Sr3Mg2Ag2Sb4 (P-3m1)

Sr3Mg2Ag2Sb4 was built from Sr3Mg2Cu2As4 (P-3m1) by replacing Cu by Ag, then replacing As by Sb.

The geometry is from r2SCAN (VASP, 450 eV cutoff) under symmetry constraints. Single-point runs followed with the hybrid HSE06 (VASP). Values from PBEsol (VASP) and the machine-learned potential PET-MAD-S 1.6 follow a separate relaxation.

Computing times, on virtual CPUs of a shared Intel Xeon server
Method | k-points | One run
r2SCAN (VASP) | 8×8×2 | 4.8 min on 2 CPUs
PBEsol (VASP) | 8×8×2 | 2.9 min on 1 CPU
TASK (VASP) | 8×8×2 | 5.6 min on 1 CPU
HSE06 (VASP) | 4×4×1 | 3.2 min on 8 CPUs
PET-MAD-S 1.6 | n/a | under 1 s on 1 CPU
One run is the wall time to compute the 11-atom cell from scratch, at fixed geometry with those k-points, plus any analysis of its bands, orbitals and charges, which differs between methods.

Spin-orbit coupling is left out of the properties listed below, though the crystal holds Sb.

Property | r2SCAN | HSE06 | PBEsol | PET-MAD-S 1.6
Band gap (eV) | 0.45 | 0.69 | 0.12 | n/a
Formation energy (eV/atom) | −0.904 | n/a | −0.760 | −0.909
Volume per atom (Å³) | 29.51 | n/a | 28.52 | 29.43
Bulk modulus (GPa) | 45 | n/a | 45 | 41
Harmonic-mean electron mass (m_e) | 0.300 | n/a | n/a | n/a
Harmonic-mean hole mass (m_e) | 0.12 | n/a | n/a | n/a
Shear modulus (GPa) | 30 | n/a | 29 | 28
Debye temperature from elasticity (K) | 256 | n/a | 250 | 247

In r2SCAN the gap is indirect; the valence edge is mainly Sb p and Ag d.

At 0 K, PBEsol finds no imaginary vibration at the zone centre.

The crystal is trigonal (P-3m1). Its primitive cell in extended XYZ format, in Å:
11
Lattice="4.7579 0 0 -2.379 4.1205 0 0 0 16.5548" pbc="T T T"
Mg 0 2.747 7.271
Mg 2.379 1.373 9.283
Ag 0 2.747 14.358
Ag 2.379 1.373 2.197
Sb 0 2.747 2.176
Sb 2.379 1.373 14.379
Sb 0 2.747 10.174
Sb 2.379 1.373 6.38
Sr 0 0 0
Sr 0 0 4.36
Sr 0 0 12.195

Mg has 4 Sb at 2.89 to 2.90 Å.